Relaxed structures from a DFT study of P on O's site in Al2O3 (R-3c)

They can include metastable forms and reference structures, such as a clean host or a free molecule. Learned potentials proposed many of the starting structures, and made any amorphous part.

A periodic cell (Al76O113P, charge +4, atomic moments summing to 0.6 μB), relaxed in r2SCAN:
190
Lattice="7.1392 9.6176 4.3319 11.8987 -1.3739 -4.3319 -4.7595 10.9915 -4.3319" pbc="T T T"
Al 7.151 9.629 -8.2
O 8.09 11.086 -7.657
O 7.91 8.083 -7.643
O 5.444 9.711 -7.626
Al 9.592 11.132 -6.388
Al 7.14 6.82 -6.31
Al 4.724 10.98 -6.299
P 7.335 9.614 -5.585
O 8.781 4.238 -5.42
O 6.218 5.505 -5.418
O 10.953 5.499 -5.412
O 4.044 6.781 -5.416
O 8.76 6.801 -5.416
O 6.407 8.327 -5.409
O 1.644 8.366 -5.416
O 11.107 8.362 -5.412
O 3.853 9.62 -5.415
O 1.642 10.881 -5.421
O 6.386 10.879 -5.371
O 11.121 10.889 -5.421
O 8.768 12.431 -5.422
O 4.037 12.454 -5.414
O 6.22 13.713 -5.412
O 10.963 13.742 -5.429
O 8.788 14.992 -5.419
Al 7.126 4.116 -4.576
Al 11.901 4.145 -4.581
Al 0.005 8.232 -4.581
Al 2.375 12.362 -4.578
Al 11.892 12.376 -4.572
Al 9.499 16.486 -4.577
Al 9.552 8.135 -4.456
Al 4.732 8.261 -4.527
Al 7.147 12.385 -4.519
Al 11.877 1.47 -4.093
Al 9.515 5.44 -4.088
Al 4.756 5.509 -4.096
Al -2.317 9.581 -4.087
Al 2.348 9.625 -4.096
Al 11.876 9.62 -4.095
Al 4.755 13.729 -4.09
Al 9.53 13.76 -4.093
Al 11.834 17.819 -4.08
O 8.038 -0.007 -3.259
O 10.241 1.242 -3.252
O 12.639 2.885 -3.255
O 5.685 4.136 -3.25
O 10.442 4.093 -3.254
O 3.108 5.408 -3.255
O 12.621 5.381 -3.255
O 0.715 6.988 -3.255
O -1.458 8.224 -3.251
O 12.782 8.244 -3.251
O 0.694 9.515 -3.254
O 10.191 9.495 -3.283
O 12.596 11.103 -3.25
O 10.444 12.389 -3.255
O 12.629 13.631 -3.252
O -1.639 13.692 -3.291
O 10.255 15.24 -3.26
O 15.016 15.205 -3.259
O 8.062 16.489 -3.257
O 12.834 16.486 -3.26
O 10.222 17.754 -3.251
O 7.859 2.846 -3.25
O 7.873 5.36 -3.25
O 10.237 6.937 -3.219
O 5.479 7 -3.241
O 8.062 8.192 -3.198
O 3.281 8.261 -3.243
O 5.45 9.527 -3.202
O -1.707 11.123 -3.213
O 3.07 11.104 -3.247
O 7.9 11.117 -3.209
O 0.895 12.376 -3.25
O 5.691 12.362 -3.234
O 3.103 13.613 -3.247
O 7.88 13.629 -3.244
O 5.494 15.208 -3.249
Al 7.134 9.614 -2.592
Al 9.507 2.73 -2.402
Al 4.761 2.768 -2.416
Al 14.284 2.816 -2.419
Al -2.371 6.846 -2.412
Al 7.121 6.785 -2.418
Al 11.912 6.846 -2.403
Al 2.351 6.877 -2.418
Al -0.015 10.998 -2.407
Al 4.685 11.033 -2.421
Al 9.574 11.033 -2.423
Al 14.251 10.991 -2.406
Al 2.383 15.1 -2.407
Al 7.146 15.134 -2.414
Al 11.896 15.114 -2.409
Al 9.489 19.234 -2.406
Al 4.757 0.013 -1.931
Al 7.141 4.099 -1.925
Al 11.884 4.111 -1.923
Al 2.397 4.159 -1.944
Al -0.019 8.248 -1.931
Al 9.538 8.17 -1.877
Al 4.677 8.251 -1.914
Al 14.244 8.253 -1.931
Al 2.349 12.372 -1.926
Al 7.167 12.431 -1.907
Al 11.904 12.382 -1.925
Al 16.637 12.36 -1.93
Al 0.009 16.486 -1.931
Al 4.762 16.456 -1.931
Al 9.523 16.494 -1.924
O 6.436 8.264 -1.19
O 8.653 9.688 -1.191
O 6.309 10.9 -1.189
O 4.022 1.491 -1.095
O 6.213 2.748 -1.084
O 1.441 2.781 -1.133
O -0.742 3.989 -1.09
O 4.037 4.026 -1.09
O 8.787 3.993 -1.083
O 1.645 5.619 -1.093
O 6.404 5.636 -1.084
O 11.168 5.598 -1.088
O 15.951 5.62 -1.087
O 3.828 6.884 -1.078
O 13.347 6.87 -1.089
O 1.628 8.143 -1.093
O 11.157 8.133 -1.079
O 15.915 8.119 -1.111
O 13.531 9.732 -1.08
O 4.01 9.75 -1.058
O 1.418 10.998 -1.085
O 10.94 10.969 -1.095
O 15.726 10.988 -1.093
O 4.045 12.24 -1.083
O 8.802 12.253 -1.062
O 13.537 12.251 -1.084
O 1.64 13.847 -1.082
O 6.409 13.851 -1.076
O 11.171 13.861 -1.088
O 3.831 15.101 -1.079
O 8.596 15.122 -1.096
O 1.65 16.372 -1.095
O 6.405 16.377 -1.09
O 4.044 17.973 -1.118
O 6.184 19.264 -1.078
O 8.577 6.846 -1.049
Al 2.403 1.463 -0.303
Al 16.575 9.618 -0.254
Al 2.413 17.792 -0.265
Al 4.747 5.51 -0.246
Al 9.532 5.46 -0.236
Al 2.334 9.622 -0.24
Al 11.891 9.611 -0.24
Al 4.759 13.742 -0.241
Al 9.526 13.773 -0.247
Al 7.128 9.619 -0.113
Al 4.791 2.779 0.226
Al 2.362 6.882 0.227
Al 11.899 6.86 0.239
Al 14.248 10.998 0.243
Al 2.378 15.083 0.241
Al 7.136 15.126 0.23
Al 7.165 6.817 0.258
Al 4.686 10.991 0.254
Al 9.54 11.049 0.253
O 5.497 4.263 1.074
O 3.317 5.534 1.081
O 8.069 5.473 1.089
O 10.253 6.738 1.072
O 5.515 6.817 1.082
O 3.074 8.365 1.072
O 7.862 8.356 1.085
O 12.594 8.361 1.088
O 5.669 9.622 1.085
O 10.37 9.621 1.082
O 3.069 10.882 1.084
O 7.862 10.884 1.083
O 12.593 10.881 1.074
O 5.51 12.424 1.081
O 10.255 12.502 1.08
O 3.305 13.717 1.079
O 8.069 13.765 1.063
O 5.49 14.978 1.086
Al 4.689 8.249 1.909
Al 9.541 8.188 1.904
Al 7.166 12.427 1.897
Al 7.127 9.62 2.295
O 6.308 8.333 3.358
O 8.658 9.552 3.364
O 6.438 10.98 3.364

A periodic cell (Al76O113P, charge +7), relaxed in r2SCAN:
190
Lattice="7.1392 9.6176 4.3319 11.8987 -1.3739 -4.3319 -4.7595 10.9915 -4.3319" pbc="T T T"
Al 7.295 9.784 -8.423
O 8.117 11.163 -7.644
O 5.626 9.589 -7.375
O 7.835 8.805 -6.915
Al 9.656 11.207 -6.416
Al 4.59 11.099 -6.271
Al 7.14 6.671 -6.189
P 6.603 9.361 -6.144
O 6.505 10.708 -5.473
O 8.78 4.262 -5.434
O 6.198 5.439 -5.383
O 10.964 5.521 -5.422
O 4.034 6.756 -5.412
O 8.771 6.805 -5.414
O 1.69 8.375 -5.428
O 11.125 8.375 -5.42
O 3.898 9.635 -5.419
O 1.689 10.899 -5.44
O 11.142 10.906 -5.431
O 8.794 12.441 -5.434
O 4.023 12.508 -5.397
O 6.243 13.682 -5.436
O 10.982 13.751 -5.44
O 8.811 15.007 -5.423
O 6.269 8.168 -5.3
Al 7.139 4.082 -4.55
Al 11.915 4.173 -4.587
Al 0.068 8.221 -4.597
Al 2.369 12.392 -4.55
Al 11.91 12.389 -4.573
Al 9.519 16.489 -4.581
Al 7.197 12.361 -4.529
Al 9.623 8.083 -4.436
Al 4.624 8.205 -4.443
Al -2.106 9.67 -4.166
Al 11.899 1.529 -4.081
Al 9.521 5.424 -4.081
Al 4.751 5.475 -4.068
Al 11.894 9.639 -4.092
Al 2.345 9.665 -4.091
Al 4.786 13.741 -4.083
Al 9.552 13.763 -4.1
Al 11.873 17.76 -4.115
O 8.092 -0.034 -3.291
O 7.88 2.838 -3.25
O 12.661 2.92 -3.258
O 10.459 4.09 -3.263
O 3.107 5.415 -3.254
O 7.878 5.361 -3.253
O 12.631 5.394 -3.26
O 0.717 7.009 -3.266
O 8.071 8.204 -3.272
O 0.698 9.54 -3.272
O 10.203 9.492 -3.308
O 7.918 11.099 -3.257
O 12.615 11.117 -3.254
O 5.715 12.328 -3.289
O 10.465 12.395 -3.264
O 7.899 13.626 -3.26
O -1.606 13.743 -3.318
O 12.656 13.65 -3.252
O 5.516 15.216 -3.252
O 10.287 15.252 -3.279
O 15.053 15.32 -3.26
O 8.096 16.501 -3.258
O 10.286 17.756 -3.256
O 10.241 1.2 -3.247
O 5.701 4.125 -3.236
O 10.255 6.916 -3.207
O 5.45 6.976 -3.21
O -1.46 8.283 -3.248
O 3.25 8.279 -3.225
O 12.796 8.264 -3.247
O 5.429 9.519 -3.208
O 3.083 11.123 -3.249
O -1.659 11.173 -3.23
O 0.919 12.401 -3.25
O 3.133 13.63 -3.238
O 12.928 16.511 -3.229
Al 7.131 9.605 -2.667
Al 4.769 2.775 -2.42
Al 9.524 2.771 -2.399
Al 14.303 2.858 -2.426
Al 7.124 6.795 -2.429
Al -2.324 6.875 -2.415
Al 2.346 6.882 -2.413
Al 11.935 6.853 -2.403
Al 0.024 11.027 -2.395
Al 4.698 11.036 -2.424
Al 9.586 11.031 -2.441
Al 14.262 11.012 -2.422
Al 2.407 15.105 -2.418
Al 7.169 15.131 -2.432
Al 11.887 15.092 -2.389
Al 9.501 19.21 -2.422
Al 4.809 0.042 -1.96
Al 2.412 4.18 -1.958
Al 16.653 12.4 -1.952
Al 0.022 16.476 -1.959
Al 7.153 4.114 -1.912
Al 11.906 4.12 -1.921
Al 9.555 8.179 -1.879
Al 0.005 8.274 -1.934
Al 4.686 8.263 -1.884
Al 14.255 8.268 -1.926
Al 2.376 12.388 -1.916
Al 7.179 12.432 -1.922
Al 11.909 12.377 -1.924
Al 4.795 16.468 -1.927
Al 9.537 16.482 -1.933
O 1.437 2.8 -1.151
O 6.459 8.274 -1.219
O 8.674 9.692 -1.212
O 6.311 10.915 -1.199
O 4.057 1.506 -1.11
O 6.233 2.765 -1.079
O -0.737 3.99 -1.09
O 4.048 4.038 -1.1
O 8.812 4.012 -1.085
O 1.651 5.633 -1.1
O 6.422 5.649 -1.077
O 11.197 5.602 -1.08
O 16.017 5.635 -1.107
O 3.831 6.902 -1.062
O 8.594 6.861 -1.059
O 13.385 6.879 -1.086
O 11.177 8.132 -1.08
O 16.021 8.115 -1.061
O 1.635 8.156 -1.092
O 13.567 9.739 -1.074
O 1.437 11.015 -1.083
O 10.955 10.965 -1.106
O 15.724 11.043 -1.117
O 8.806 12.248 -1.077
O 13.543 12.249 -1.084
O 4.066 12.255 -1.087
O 1.66 13.861 -1.083
O 6.416 13.859 -1.094
O 11.169 13.851 -1.088
O 3.845 15.141 -1.063
O 8.602 15.127 -1.11
O 1.652 16.357 -1.109
O 6.426 16.395 -1.092
O 6.26 19.269 -1.136
O 4.021 9.759 -1.045
O 4.066 18.061 -1.029
Al 2.458 1.554 -0.317
Al 4.756 5.521 -0.266
Al 11.909 9.613 -0.26
Al 16.558 9.718 -0.337
Al 4.778 13.758 -0.256
Al 9.525 13.772 -0.264
Al 2.412 17.715 -0.319
Al 9.556 5.472 -0.244
Al 2.339 9.638 -0.243
Al 7.152 9.632 -0.164
Al 4.831 2.811 0.218
Al 7.191 6.814 0.246
Al 2.361 6.892 0.218
Al 11.927 6.863 0.233
Al 4.707 11.007 0.241
Al 14.238 11.012 0.23
Al 9.56 11.058 0.234
Al 2.39 15.071 0.233
Al 7.149 15.139 0.212
O 8.082 13.788 1.043
O 5.523 4.288 1.064
O 8.098 5.503 1.117
O 3.341 5.563 1.078
O 10.274 6.736 1.079
O 5.551 6.842 1.089
O 3.058 8.383 1.076
O 7.892 8.357 1.087
O 12.626 8.369 1.069
O 5.685 9.6 1.087
O 10.391 9.634 1.071
O 3.102 10.887 1.107
O 7.87 10.887 1.084
O 12.613 10.888 1.069
O 5.527 12.432 1.086
O 10.26 12.509 1.075
O 3.324 13.742 1.071
O 5.506 15.001 1.078
Al 4.65 8.241 1.827
Al 9.59 8.196 1.848
Al 7.192 12.468 1.857
Al 7.143 9.605 2.223
O 8.709 9.585 3.412
O 6.434 10.93 3.406
O 6.494 8.387 3.556

A periodic cell (Al76O113P, charge +6, atomic moments summing to 0.7 μB), relaxed in r2SCAN:
190
Lattice="7.1392 9.6176 4.3319 11.8987 -1.3739 -4.3319 -4.7595 10.9915 -4.3319" pbc="T T T"
Al 7.274 9.612 -8.449
O 8.055 11.018 -7.587
O 7.945 8.185 -7.541
O 5.768 9.592 -7.341
Al 9.636 11.163 -6.395
Al 7.177 6.762 -6.278
Al 4.574 11.102 -6.242
P 6.766 9.583 -6.052
O 8.789 4.237 -5.421
O 6.227 5.49 -5.408
O 10.971 5.487 -5.407
O 4.047 6.768 -5.412
O 8.787 6.788 -5.409
O 6.384 8.274 -5.355
O 1.665 8.362 -5.417
O 11.125 8.351 -5.415
O 3.872 9.621 -5.424
O 1.669 10.885 -5.426
O 6.281 10.879 -5.38
O 11.134 10.886 -5.422
O 8.766 12.414 -5.43
O 3.99 12.519 -5.39
O 6.22 13.695 -5.42
O 10.968 13.729 -5.435
O 8.796 14.982 -5.414
Al 7.134 4.105 -4.568
Al 11.914 4.133 -4.575
Al 0.027 8.226 -4.58
Al 11.904 12.374 -4.565
Al 9.504 16.47 -4.572
Al 4.674 8.226 -4.477
Al 2.347 12.383 -4.544
Al 7.161 12.377 -4.515
Al 9.619 8.068 -4.43
Al 11.884 1.458 -4.071
Al 9.526 5.415 -4.081
Al 4.762 5.489 -4.083
Al -2.264 9.576 -4.057
Al 2.343 9.638 -4.084
Al 11.894 9.619 -4.089
Al 4.759 13.745 -4.072
Al 9.543 13.751 -4.089
Al 11.856 17.736 -4.105
O 8.09 -0.046 -3.274
O 10.457 4.079 -3.253
O 7.882 5.354 -3.251
O 0.73 6.986 -3.254
O 8.08 8.198 -3.254
O 0.702 9.517 -3.253
O 10.205 9.48 -3.302
O 7.909 11.088 -3.265
O 10.454 12.38 -3.258
O -1.648 13.698 -3.312
O 10.275 15.237 -3.264
O 15.042 15.224 -3.256
O 10.219 1.203 -3.247
O 7.868 2.837 -3.247
O 12.642 2.869 -3.247
O 5.695 4.127 -3.243
O 3.117 5.399 -3.25
O 12.633 5.368 -3.244
O 10.258 6.905 -3.198
O 5.474 6.989 -3.237
O -1.436 8.215 -3.238
O 12.797 8.242 -3.241
O 3.268 8.262 -3.232
O 5.43 9.518 -3.213
O -1.691 11.139 -3.215
O 3.075 11.111 -3.246
O 12.606 11.099 -3.246
O 0.899 12.384 -3.243
O 5.696 12.354 -3.25
O 3.11 13.621 -3.229
O 7.889 13.62 -3.249
O 12.642 13.628 -3.248
O 5.506 15.213 -3.245
O 8.086 16.489 -3.25
O 12.874 16.478 -3.247
O 10.273 17.75 -3.243
Al 7.128 9.6 -2.657
Al 4.77 2.764 -2.415
Al 9.511 2.766 -2.393
Al 14.29 2.828 -2.419
Al -2.337 6.838 -2.405
Al 7.13 6.788 -2.43
Al 11.935 6.837 -2.391
Al 2.358 6.863 -2.409
Al 0.006 10.997 -2.398
Al 4.692 11.033 -2.42
Al 9.579 11.018 -2.437
Al 14.253 11 -2.414
Al 2.395 15.104 -2.402
Al 7.157 15.128 -2.415
Al 11.905 15.095 -2.396
Al 9.49 19.202 -2.405
Al 4.777 0.01 -1.933
Al 7.145 4.108 -1.915
Al 11.893 4.106 -1.913
Al 2.406 4.153 -1.939
Al 0.006 8.237 -1.927
Al 9.553 8.17 -1.871
Al 4.681 8.252 -1.896
Al 14.258 8.251 -1.912
Al 2.362 12.377 -1.91
Al 7.173 12.428 -1.912
Al 11.904 12.372 -1.921
Al 16.648 12.375 -1.946
Al 0.02 16.468 -1.939
Al 4.778 16.462 -1.922
Al 9.533 16.476 -1.919
O 6.452 8.266 -1.223
O 8.673 9.688 -1.21
O 6.316 10.899 -1.215
O 4.05 1.49 -1.1
O 1.428 2.751 -1.113
O 6.216 2.759 -1.076
O -0.739 3.957 -1.083
O 4.04 4.023 -1.087
O 8.799 4.012 -1.08
O 1.652 5.608 -1.085
O 6.412 5.642 -1.081
O 11.189 5.593 -1.072
O 15.975 5.614 -1.097
O 3.833 6.885 -1.066
O 8.587 6.853 -1.058
O 13.373 6.867 -1.074
O 1.64 8.134 -1.079
O 11.174 8.125 -1.073
O 13.556 9.728 -1.063
O 1.433 10.998 -1.076
O 10.95 10.96 -1.098
O 15.714 11.025 -1.109
O 4.057 12.24 -1.076
O 8.806 12.243 -1.075
O 13.538 12.248 -1.081
O 6.418 13.849 -1.075
O 1.65 13.85 -1.075
O 11.178 13.853 -1.084
O 3.842 15.114 -1.07
O 8.603 15.113 -1.097
O 1.657 16.369 -1.092
O 6.421 16.378 -1.085
O 4.053 18 -1.077
O 6.198 19.266 -1.072
O 15.995 8.114 -1.032
O 4.015 9.749 -1.049
Al 2.451 1.467 -0.316
Al 4.755 5.51 -0.251
Al 16.558 9.708 -0.315
Al 9.534 13.763 -0.251
Al 2.429 17.758 -0.258
Al 9.545 5.471 -0.234
Al 2.341 9.619 -0.232
Al 7.143 9.62 -0.168
Al 11.899 9.605 -0.241
Al 4.77 13.747 -0.25
Al 4.803 2.794 0.226
Al 2.367 6.878 0.235
Al 11.911 6.855 0.248
Al 9.553 11.043 0.24
Al 14.233 11.009 0.237
Al 2.387 15.074 0.243
Al 7.151 15.127 0.227
Al 7.182 6.808 0.253
Al 4.689 10.994 0.251
O 5.507 4.267 1.078
O 3.33 5.537 1.085
O 8.086 5.484 1.104
O 10.263 6.739 1.083
O 5.535 6.819 1.083
O 3.08 8.369 1.095
O 7.876 8.356 1.069
O 12.61 8.355 1.091
O 5.67 9.607 1.07
O 10.384 9.62 1.081
O 3.09 10.874 1.116
O 7.856 10.891 1.066
O 12.608 10.875 1.08
O 5.52 12.412 1.091
O 10.255 12.493 1.088
O 3.318 13.72 1.075
O 8.085 13.769 1.064
O 5.508 14.971 1.088
Al 4.689 8.233 1.878
Al 9.561 8.191 1.902
Al 7.182 12.45 1.872
Al 7.125 9.617 2.203
O 8.675 9.575 3.329
O 6.367 8.344 3.405
O 6.427 10.906 3.418

A periodic cell (Al32O47P, charge +7), relaxed in r2SCAN:
80
Lattice="-4.7595 -8.2436 0 -9.5189 0 0 -4.7595 -2.7479 -8.6638" pbc="T T T"
Al -14.272 -8.268 -8.417
Al -9.492 -8.272 -8.399
Al -7.107 -4.196 -8.371
Al -11.863 -4.186 -8.226
O -13.398 -9.71 -7.653
O -15.897 -8.394 -7.557
O -11.157 -8.394 -7.623
O -13.502 -6.831 -7.553
O -8.745 -6.792 -7.577
O -6.356 -2.684 -7.648
O -8.585 -9.633 -7.51
O -10.912 -5.53 -7.497
O -6.16 -5.513 -7.543
O -13.516 -4.298 -7.509
O -8.735 -4.271 -7.539
O -11.209 -2.669 -7.482
Al -4.731 -2.792 -6.854
Al -11.837 -6.921 -6.752
Al -9.556 -2.812 -6.833
Al -7.097 -6.903 -6.735
Al -11.946 -9.676 -6.647
Al -14.227 -5.593 -6.276
Al -16.601 -9.601 -6.228
Al -9.448 -5.559 -6.245
O -12.533 -8.359 -5.389
O -7.787 -8.163 -5.378
O -15.158 -6.887 -5.389
O -12.607 -5.742 -5.398
O -7.82 -5.658 -5.39
O -10.177 -4.009 -5.353
O -7.801 -2.72 -5.379
O -14.937 -9.823 -5.308
O -10.175 -9.769 -5.303
O -10.423 -6.903 -5.342
O -5.336 -3.931 -5.3
O -12.789 -2.778 -5.269
Al -11.867 -4.296 -4.721
Al -14.282 -8.236 -4.582
Al -9.379 -8.184 -4.587
Al -7.03 -4.278 -4.565
Al -6.997 -1.384 -4.319
Al -9.269 -2.821 -4.23
Al -7.079 -6.914 -4.074
P -4.59 -2.802 -4.133
Al -11.841 -6.82 -4.016
O -3.821 -4.011 -3.323
O -6.151 -2.761 -3.341
O -3.971 -1.466 -3.341
O -8.526 -1.396 -3.263
O -11.001 -8.354 -3.226
O -6.15 -8.341 -3.239
O -8.776 -7.067 -3.212
O -13.489 -7.045 -3.246
O -6.36 -5.396 -3.235
O -11.172 -5.206 -3.226
O -8.481 -4.112 -3.249
Al -4.751 -5.553 -2.378
Al -9.471 -5.486 -2.403
Al -2.41 -1.259 -2.267
Al -7.1 -1.385 -1.994
Al -14.239 -8.254 -1.885
Al -9.549 -8.192 -1.817
Al -7.108 -4.217 -1.828
Al -11.881 -4.262 -1.68
O -10.393 -1.46 -1.169
O -7.891 -8.394 -1.081
O -5.469 -6.792 -1.11
O -10.31 -6.741 -1.105
O -12.845 -5.578 -1.072
O -8.075 -5.549 -1.104
O -10.198 -4.225 -1.097
O -5.44 -4.25 -1.097
O -3.034 -2.675 -1.137
O -12.645 -8.4 -0.968
O -7.778 -2.713 -1.002
O -5.616 -1.361 -0.983
Al -7.113 -6.899 -0.415
Al -11.904 -6.906 -0.174
Al -9.47 -2.789 -0.222
Al -4.719 -2.795 -0.212

A periodic cell (Al76O113P, charge +7), relaxed in r2SCAN:
190
Lattice="7.1392 9.6176 4.3319 11.8987 -1.3739 -4.3319 -4.7595 10.9915 -4.3319" pbc="T T T"
O 7.884 8.117 -7.555
O 5.498 9.719 -7.642
O 8.045 10.998 -7.542
Al 7.135 9.593 -6.895
Al 4.667 10.975 -6.658
Al 7.137 6.803 -6.311
Al 9.554 11.035 -6.282
O 8.782 4.235 -5.394
O 6.207 5.508 -5.402
O 10.953 5.538 -5.375
O 8.743 6.716 -5.431
O 4.034 6.754 -5.416
O 1.7 8.371 -5.404
O 11.179 8.398 -5.369
O 4.028 9.691 -5.376
O 11.174 10.841 -5.362
O 1.698 10.854 -5.4
O 4.074 12.295 -5.39
O 8.807 12.466 -5.409
O 6.188 13.729 -5.399
O 10.957 13.732 -5.394
O 8.761 14.99 -5.384
O 6.497 8.483 -5.329
O 8.578 9.622 -5.295
O 6.427 10.892 -5.322
Al 9.527 8.098 -4.727
Al 7.128 4.121 -4.573
Al 11.896 4.137 -4.57
Al 4.765 8.144 -4.567
Al -0.009 8.236 -4.575
Al 2.308 12.397 -4.604
Al 11.886 12.385 -4.56
Al 7.219 12.468 -4.602
Al 9.5 16.491 -4.577
Al 4.811 10.99 -4.332
P 7.257 9.597 -4.16
Al 12.161 9.649 -4.243
Al 11.913 1.402 -4.105
Al 4.756 5.46 -4.085
Al 9.493 5.463 -4.098
Al -2.371 9.603 -4.105
Al 2.336 9.561 -4.075
Al 4.753 13.826 -4.068
Al 9.539 13.763 -4.086
Al 11.881 17.825 -4.121
O 5.707 9.641 -3.362
O 7.885 10.926 -3.361
O 7.988 -0.049 -3.331
O 10.234 1.271 -3.286
O 5.5 7.015 -3.254
O 12.806 8.267 -3.272
O 8.006 8.396 -3.347
O 3.325 10.992 -3.254
O 12.613 11.089 -3.258
O 0.968 12.331 -3.251
O 5.605 12.271 -3.251
O 3.119 13.574 -3.257
O 15.002 15.219 -3.258
O 7.876 2.834 -3.223
O 12.611 2.868 -3.224
O 5.694 4.122 -3.242
O 10.438 4.158 -3.231
O 3.117 5.395 -3.24
O 7.873 5.405 -3.234
O 12.605 5.41 -3.243
O 0.74 6.997 -3.246
O 10.175 7.196 -3.235
O -1.454 8.258 -3.219
O 3.383 8.278 -3.239
O 0.728 9.505 -3.239
O -1.681 11.095 -3.203
O 10.391 12.328 -3.237
O 7.832 13.546 -3.213
O -1.648 13.616 -3.229
O 12.599 13.614 -3.238
O 5.504 15.229 -3.238
O 10.237 15.227 -3.236
O 8.059 16.49 -3.245
O 12.822 16.515 -3.203
O 10.252 17.766 -3.233
Al -0.005 10.983 -2.47
Al 9.424 19.208 -2.466
Al 4.755 2.754 -2.401
Al 9.541 2.79 -2.443
Al 14.27 2.761 -2.407
Al 7.086 6.819 -2.365
Al -2.38 6.86 -2.425
Al 2.374 6.853 -2.391
Al 11.903 6.901 -2.411
Al 14.268 11.012 -2.394
Al 2.364 15.123 -2.394
Al 11.885 15.107 -2.403
Al 7.14 15.151 -2.378
Al 9.441 11.168 -2.241
Al 4.756 11.017 -1.998
Al 4.745 0.001 -1.917
Al 2.381 4.13 -1.895
Al 7.126 4.114 -1.923
Al 11.899 4.156 -1.927
Al 0.018 8.223 -1.925
Al 14.256 8.246 -1.909
Al 2.381 12.429 -1.897
Al 11.901 12.379 -1.91
Al 16.665 12.391 -1.898
Al -0.016 16.475 -1.908
Al 4.748 16.486 -1.902
Al 9.521 16.474 -1.931
Al 4.736 8.139 -1.836
Al 7.086 12.46 -1.807
Al 9.496 8.133 -1.718
O 8.809 9.717 -1.187
O 1.563 10.96 -1.153
O 4.042 1.471 -1.057
O 1.461 2.745 -1.07
O 6.213 2.748 -1.087
O -0.726 4.022 -1.062
O 4.028 3.993 -1.07
O 8.78 3.957 -1.069
O 1.64 5.611 -1.07
O 6.387 5.6 -1.078
O 11.129 5.642 -1.105
O 15.915 5.6 -1.07
O 3.819 6.827 -1.063
O 8.537 6.823 -1.085
O 13.33 6.882 -1.078
O 1.669 8.134 -1.097
O 6.416 8.147 -1.118
O 15.924 8.114 -1.117
O 11.163 8.18 -1.115
O 13.527 9.741 -1.091
O 10.937 10.98 -1.123
O 15.722 11.004 -1.104
O 13.536 12.256 -1.074
O 11.153 13.845 -1.074
O 1.63 13.851 -1.076
O 6.355 13.886 -1.066
O 3.817 15.107 -1.086
O 8.581 15.11 -1.085
O 1.632 16.369 -1.072
O 6.405 16.387 -1.075
O 4.03 17.976 -1.083
O 6.224 19.235 -1.07
O 4.1 9.671 -1.028
O 6.261 11.025 -1.027
O 4.002 12.269 -0.991
O 8.723 12.276 -1.042
Al 16.66 9.617 -0.451
Al 2.384 1.371 -0.256
Al 2.378 17.843 -0.27
Al 4.746 5.462 -0.214
Al 9.508 5.48 -0.216
Al 2.436 9.555 -0.226
Al 7.146 9.601 -0.214
Al 11.897 9.631 -0.233
Al 4.729 13.788 -0.183
Al 9.516 13.776 -0.203
Al 4.744 2.755 0.246
Al 11.885 6.852 0.246
Al 14.243 11.005 0.223
Al 2.364 6.845 0.263
Al 7.112 6.837 0.284
Al 9.534 11.002 0.343
Al 2.359 15.115 0.251
Al 7.139 15.129 0.268
Al 4.767 11.007 0.468
O 5.484 4.215 1.094
O 3.293 5.487 1.102
O 8.061 5.472 1.081
O 5.475 6.746 1.086
O 10.23 6.758 1.062
O 3.093 8.344 1.085
O 7.878 8.346 1.054
O 12.577 8.351 1.08
O 5.695 9.6 1.11
O 10.428 9.612 1.082
O 3.09 10.872 1.106
O 7.877 10.863 1.078
O 12.61 10.875 1.09
O 5.501 12.501 1.128
O 10.249 12.487 1.09
O 3.291 13.756 1.1
O 8.066 13.75 1.091
O 5.491 15.013 1.103
Al 4.746 8.212 1.925
Al 9.522 8.229 1.929
Al 7.166 12.38 1.935
Al 7.154 9.592 2.416
O 6.435 11.102 3.229
O 6.218 8.229 3.254
O 8.791 9.498 3.265

A periodic cell (Al32O47P, charge +7), relaxed in HSE06:
80
Lattice="-4.7595 -8.2436 0 -9.5189 0 0 -4.7595 -2.7479 -8.6638" pbc="T T T"
Al -18.865 -10.871 -8.483
Al -11.628 -4.123 -8.492
Al -14.22 -8.24 -8.414
Al -9.448 -8.146 -8.402
Al -7.142 -4.186 -8.445
O -8.508 -9.522 -7.656
O -13.284 -9.649 -7.605
O -11.126 -8.391 -7.614
O -15.862 -8.28 -7.628
O -13.486 -6.669 -7.586
O -6.11 -5.462 -7.591
O -11.138 -2.625 -7.589
O -8.733 -6.733 -7.544
O -10.913 -5.48 -7.548
O -8.721 -4.235 -7.55
O -6.246 -2.766 -7.401
O -13.578 -3.631 -6.961
Al -11.823 -6.861 -6.741
Al -7.104 -6.819 -6.716
Al -9.485 -2.779 -6.728
Al -16.531 -9.463 -6.423
Al -12.005 -9.538 -6.273
Al -14.234 -5.665 -6.194
P -5.264 -3.023 -6.175
Al -9.488 -5.532 -6.129
O -10.138 -9.923 -5.483
O -15.007 -9.766 -5.462
O -7.85 -8.214 -5.423
O -12.624 -8.11 -5.44
O -10.415 -6.952 -5.403
O -15.211 -6.92 -5.413
O -12.597 -5.595 -5.413
O -7.844 -5.64 -5.359
O -10.249 -4.026 -5.388
O -8.007 -2.748 -5.407
O -5.605 -4.203 -5.303
Al -14.279 -8.286 -4.679
Al -9.449 -8.304 -4.536
Al -11.786 -4.299 -4.445
Al -7.231 -4.163 -4.432
Al -11.849 -6.953 -4.088
Al -7.124 -6.882 -4.071
Al -9.529 -2.768 -4.107
O -6.2 -8.284 -3.277
O -13.528 -7.013 -3.284
O -3.789 -4.129 -3.267
O -11.176 -2.867 -3.267
O -8.793 -1.285 -3.282
O -10.956 -8.318 -3.246
O -8.752 -7.026 -3.226
O -11.145 -5.462 -3.215
O -6.397 -5.429 -3.154
O -8.61 -4.11 -3.204
O -6.45 -2.888 -3.164
O -4.008 -1.283 -3.219
Al -4.763 -2.78 -2.63
Al -4.694 -5.542 -2.474
Al -7.185 -1.389 -2.469
Al -2.372 -1.359 -2.497
Al -9.486 -5.53 -2.423
Al -14.275 -8.266 -2.194
Al -9.444 -8.205 -1.912
Al -11.843 -4.173 -1.909
Al -7.158 -4.109 -1.867
O -5.392 -4.124 -1.157
O -3.116 -2.641 -1.155
O -5.545 -1.462 -1.154
O -10.176 -6.774 -1.076
O -12.83 -5.491 -1.12
O -8.059 -5.446 -1.064
O -10.234 -4.271 -1.105
O -7.746 -8.384 -1.044
O -12.667 -8.336 -0.976
O -5.421 -6.913 -0.969
O -7.834 -2.557 -0.98
O -10.204 -1.251 -0.857
Al -11.796 -6.763 -0.309
Al -7.183 -6.785 -0.326
Al -9.509 -2.887 -0.312
Al -4.67 -2.752 -0.036
